Ga2Al2B3As7 (R3m)

Ga2Al2B3As7 was derived from Ga2Al2B3P7 (R3m; itself made from GaP by substitution) by replacing P by As.

Structure relaxed by r2SCAN in the program VASP. Relaxed separately: PBEsol (VASP) and the machine-learned potential MACE-MPA-0.

Computing times, on virtual CPUs of a shared Intel Xeon server
Method | k-points | One run
r2SCAN (VASP) | 11×11×11 | 5.3 min on 16 CPUs
PBEsol (VASP) | 11×11×11 | 3.4 min on 12 CPUs
MACE-MPA-0 | n/a | under 1 s on 1 CPU
One run is the wall time to compute the 14-atom cell from scratch, at fixed geometry with those k-points, plus any analysis of its bands, orbitals and charges, which differs between methods.

The crystal is trigonal, R3m (No. 160, hexagonal axes), with a = 3.745 Å, c = 65.171 Å. Its sites are B 3a (0, 0, 0.7209), 3a (0, 0, 0.4292), 3a (0, 0, 0.1375); Al 3a (0, 0, 0.0065), 3a (0, 0, 0.8509); As 3a (0, 0, 0.0443), 3a (0, 0, 0.7526), 3a (0, 0, 0.4609), 3a (0, 0, 0.1695), 3a (0, 0, 0.8883), 3a (0, 0, 0.6068), 3a (0, 0, 0.3252); Ga 3a (0, 0, 0.5696), 3a (0, 0, 0.2880). Al has 4 As at 2.36 to 2.47 Å; Ga has 4 As at 2.36 to 2.43 Å; B has 4 As at 2.07 to 2.26 Å.

Property | r2SCAN | PBEsol | MACE-MPA-0
Band gap (eV) | 0.39 | 0.09 | n/a
Formation energy (eV/atom) | −0.150 | −0.025 | −0.036
Volume per atom (Å³) | 18.85 | 18.73 | 19.28
Bulk modulus (GPa) | n/a | n/a | 73
Harmonic-mean electron mass (m_e) | 0.204 | n/a | n/a
Harmonic-mean hole mass (m_e) | 0.24 | n/a | n/a

In r2SCAN the gap is direct; the valence edge is mainly As p; the conduction edge is mainly B s and As s.

At 0 K, MACE-MPA-0 finds no imaginary vibration in a supercell of 56 atoms.